Crystal record: NaAlH4 (P42/nmc)

This crystal was built from NaBH4 (P-421c) by replacing B by Al.

We optimised the atoms and lattice with plane-wave PBEsol in GPAW, keeping the symmetry. We then ran the hybrid HSE06@PBE (GPAW) on the result. For comparison we relaxed it with the machine-learned potential MACE-MPA-0.

Computing times, on virtual CPUs of a shared server
Method | k-points | One run
PBEsol (GPAW) | 6×6×5 | 55 s on 2 CPUs
mBJ (VASP) | 6×6×5 | not given
HSE06@PBE (GPAW) | 4×4×3 | 83 s on 2 CPUs
MACE-MPA-0 | n/a | under 1 s on 1 CPU
One run is the wall time to compute the 12-atom cell from scratch, at fixed geometry with those k-points, plus any analysis of its bands, orbitals and charges, which differs between methods.

A machine-learned potential finds that this structure, once disturbed, distorts and gains at least 36 meV per atom. In PBEsol, the conduction edge lies off the points of symmetry and was only roughly located, which at times puts the electron mass 10% or more off.

The crystal is tetragonal (P42/nmc). Its primitive cell in extended XYZ format, in Å:
12
Lattice="4.9759 0 0 0 4.9759 0 0 0 6.1116" pbc="T T T"
H 0 1.323 2.094
H 0 3.653 2.094
H 1.323 0 4.018
H 2.488 1.165 0.962
H 1.165 2.488 5.149
H 3.653 0 4.018
H 3.811 2.488 5.149
H 2.488 3.811 0.962
Al 2.488 2.488 0
Al 0 0 3.056
Na 2.488 2.488 3.056
Na 0 0 0

Band gap (eV): PBEsol gives 3.49, HSE06@PBE gives 4.72
Formation energy (eV/atom): PBEsol gives −0.073, MACE-MPA-0 gives −0.139
Volume per atom (Å³): PBEsol gives 12.61, MACE-MPA-0 gives 13.00
Harmonic-mean electron mass (m_e): PBEsol gives 0.627

In PBEsol the gap is indirect; the valence edge is mainly H s and Al p. In Quantum ESPRESSO, PBEsol gives a volume per atom of 12.89 Å³. mBJ in the program VASP disagrees on the band gap, giving 6.42 eV. AM05 in the program VASP disagrees on the volume per atom, giving 13.96 Å³.

A sample of this composition has been made, with a cell that fits I41/a (quoted by Íñiguez et al., 2004).

At 0 K, PBEsol finds it unstable, with imaginary vibration at the zone centre (down to 369i cm⁻¹).